Relaxed structures: CaAgSe2

In CaAgSe2, every Se atom was replaced by O, S or Te. Each began in the structure of CaAgSe2, and the atoms and the lattice relaxed within its symmetry.

CaAgSe2 (P4/mmm), unstable to distortion according to a learned potential, relaxed in PBEsol (GPAW):
{"group": "P4/mmm", "cell": {"a": 3.999, "c": 5.666}, "sites": [["Ag", "1a", 0, 0, 0], ["Ca", "1d", 0.5, 0.5, 0.5], ["Se", "1b", 0, 0, 0.5], ["Se", "1c", 0.5, 0.5, 0]]}

CaAgSe2 (P4/mmm), unstable to distortion according to a learned potential, relaxed in r2SCAN-L (VASP):
{"group": "P4/mmm", "cell": {"a": 4.055, "c": 5.745}, "sites": [["Ag", "1a", 0, 0, 0], ["Ca", "1d", 0.5, 0.5, 0.5], ["Se", "1b", 0, 0, 0.5], ["Se", "1c", 0.5, 0.5, 0]]}

CaAgSe2 (P4/mmm), unstable to distortion according to a learned potential, relaxed in TPSS (VASP):
{"group": "P4/mmm", "cell": {"a": 4.059, "c": 5.751}, "sites": [["Ag", "1a", 0, 0, 0], ["Ca", "1d", 0.5, 0.5, 0.5], ["Se", "1b", 0, 0, 0.5], ["Se", "1c", 0.5, 0.5, 0]]}

CaAgSe2 (P4/mmm), unstable to distortion according to a learned potential, relaxed in WC (SIESTA):
{"group": "P4/mmm", "cell": {"a": 3.997, "c": 5.651}, "sites": [["Ag", "1a", 0, 0, 0], ["Ca", "1d", 0.5, 0.5, 0.5], ["Se", "1b", 0, 0, 0.5], ["Se", "1c", 0.5, 0.5, 0]]}

CaAgO2 (P4/mmm), unstable to distortion according to a learned potential, relaxed in r2SCAN (VASP):
{"group": "P4/mmm", "cell": {"a": 3.343, "c": 4.663}, "sites": [["Ag", "1a", 0, 0, 0], ["Ca", "1d", 0.5, 0.5, 0.5], ["O", "1b", 0, 0, 0.5], ["O", "1c", 0.5, 0.5, 0]]}

CaAgO2 (P4/mmm), unstable to distortion according to a learned potential, relaxed in PBEsol (GPAW):
{"group": "P4/mmm", "cell": {"a": 3.319, "c": 4.63}, "sites": [["Ag", "1a", 0, 0, 0], ["Ca", "1d", 0.5, 0.5, 0.5], ["O", "1b", 0, 0, 0.5], ["O", "1c", 0.5, 0.5, 0]]}

CaAgO2 (P4/mmm), unstable to distortion according to a learned potential, relaxed in r2SCAN-L (VASP):
{"group": "P4/mmm", "cell": {"a": 3.346, "c": 4.673}, "sites": [["Ag", "1a", 0, 0, 0], ["Ca", "1d", 0.5, 0.5, 0.5], ["O", "1b", 0, 0, 0.5], ["O", "1c", 0.5, 0.5, 0]]}

CaAgO2 (P4/mmm), unstable to distortion according to a learned potential, relaxed in TPSS (VASP):
{"group": "P4/mmm", "cell": {"a": 3.349, "c": 4.677}, "sites": [["Ag", "1a", 0, 0, 0], ["Ca", "1d", 0.5, 0.5, 0.5], ["O", "1b", 0, 0, 0.5], ["O", "1c", 0.5, 0.5, 0]]}

CaAgS2 (P4/mmm), unstable to distortion according to a learned potential, relaxed in PBEsol (GPAW):
{"group": "P4/mmm", "cell": {"a": 3.837, "c": 5.427}, "sites": [["Ag", "1a", 0, 0, 0], ["Ca", "1d", 0.5, 0.5, 0.5], ["S", "1b", 0, 0, 0.5], ["S", "1c", 0.5, 0.5, 0]]}

CaAgS2 (P4/mmm), unstable to distortion according to a learned potential, relaxed in r2SCAN-L (VASP):
{"group": "P4/mmm", "cell": {"a": 3.885, "c": 5.494}, "sites": [["Ag", "1a", 0, 0, 0], ["Ca", "1d", 0.5, 0.5, 0.5], ["S", "1b", 0, 0, 0.5], ["S", "1c", 0.5, 0.5, 0]]}

CaAgS2 (P4/mmm), unstable to distortion according to a learned potential, relaxed in TPSS (VASP):
{"group": "P4/mmm", "cell": {"a": 3.893, "c": 5.504}, "sites": [["Ag", "1a", 0, 0, 0], ["Ca", "1d", 0.5, 0.5, 0.5], ["S", "1b", 0, 0, 0.5], ["S", "1c", 0.5, 0.5, 0]]}

CaAgTe2 (P4/mmm), unstable to distortion according to a learned potential, relaxed in PBEsol (GPAW):
{"group": "P4/mmm", "cell": {"a": 4.269, "c": 6.055}, "sites": [["Ag", "1a", 0, 0, 0], ["Ca", "1d", 0.5, 0.5, 0.5], ["Te", "1b", 0, 0, 0.5], ["Te", "1c", 0.5, 0.5, 0]]}

CaAgTe2 (P4/mmm), unstable to distortion according to a learned potential, relaxed in r2SCAN-L (VASP):
{"group": "P4/mmm", "cell": {"a": 4.342, "c": 6.156}, "sites": [["Ag", "1a", 0, 0, 0], ["Ca", "1d", 0.5, 0.5, 0.5], ["Te", "1b", 0, 0, 0.5], ["Te", "1c", 0.5, 0.5, 0]]}

CaAgTe2 (P4/mmm), unstable to distortion according to a learned potential, relaxed in TPSS (VASP):
{"group": "P4/mmm", "cell": {"a": 4.342, "c": 6.154}, "sites": [["Ag", "1a", 0, 0, 0], ["Ca", "1d", 0.5, 0.5, 0.5], ["Te", "1b", 0, 0, 0.5], ["Te", "1c", 0.5, 0.5, 0]]}

CaAgTe2 (P4/mmm), held on the lattice of CaAgSe2, relaxed in r2SCAN (VASP):
{"group": "P4/mmm", "cell": {"a": 4.053, "c": 5.742}, "sites": [["Ag", "1a", 0, 0, 0], ["Ca", "1d", 0.5, 0.5, 0.5], ["Te", "1b", 0, 0, 0.5], ["Te", "1c", 0.5, 0.5, 0]]}

CaAgTe2 (P4/mmm), held on the lattice of CaAgSe2, relaxed in PBEsol (GPAW):
{"group": "P4/mmm", "cell": {"a": 3.999, "c": 5.666}, "sites": [["Ag", "1a", 0, 0, 0], ["Ca", "1d", 0.5, 0.5, 0.5], ["Te", "1b", 0, 0, 0.5], ["Te", "1c", 0.5, 0.5, 0]]}

CaAgTe2 (P4/mmm), held on the lattice of CaAgSe2, relaxed in r2SCAN-L (VASP):
{"group": "P4/mmm", "cell": {"a": 4.055, "c": 5.745}, "sites": [["Ag", "1a", 0, 0, 0], ["Ca", "1d", 0.5, 0.5, 0.5], ["Te", "1b", 0, 0, 0.5], ["Te", "1c", 0.5, 0.5, 0]]}

CaAgTe2 (P4/mmm), held on the lattice of CaAgSe2, relaxed in TPSS (VASP):
{"group": "P4/mmm", "cell": {"a": 4.059, "c": 5.75}, "sites": [["Ag", "1a", 0, 0, 0], ["Ca", "1d", 0.5, 0.5, 0.5], ["Te", "1b", 0, 0, 0.5], ["Te", "1c", 0.5, 0.5, 0]]}
